Relaxed structures: RbAlO2

Biaxial strain was applied to RbAlO2 in the (001) plane. Positive strain is tensile. The atoms and the rest of the lattice relaxed, so that the only stress is the imposed one.

RbAlO2 (Fd-3m), +0.8% biaxial strain in the (001) plane, relaxed in PBEsol (VASP):
{"group": "I4_1/amd", "origin": 2, "cell": {"a": 5.733, "c": 7.953}, "sites": [["Al", "4a", 0, 0.25, 0.875], ["O", "8c", 0, 0, 0], ["Rb", "4b", 0, 0.25, 0.375]]}

RbAlO2 (Fd-3m), +1.6% biaxial strain in the (001) plane, relaxed in PBEsol (VASP):
{"group": "I4_1/amd", "origin": 2, "cell": {"a": 5.779, "c": 7.863}, "sites": [["Al", "4a", 0, 0.25, 0.875], ["O", "8c", 0, 0, 0], ["Rb", "4b", 0, 0.25, 0.375]]}

RbAlO2 (Fd-3m), +2.4% biaxial strain in the (001) plane, relaxed in PBEsol (VASP):
{"group": "I4_1/amd", "origin": 2, "cell": {"a": 5.824, "c": 7.776}, "sites": [["Al", "4a", 0, 0.25, 0.875], ["O", "8c", 0, 0, 0], ["Rb", "4b", 0, 0.25, 0.375]]}

RbAlO2 (Fd-3m), +2.4% biaxial strain in the (001) plane, other dimensions held, relaxed in PBEsol (VASP):
{"group": "I4_1/amd", "origin": 2, "cell": {"a": 5.824, "c": 8.044}, "sites": [["Al", "4a", 0, 0.25, 0.875], ["O", "8c", 0, 0, 0], ["Rb", "4b", 0, 0.25, 0.375]]}
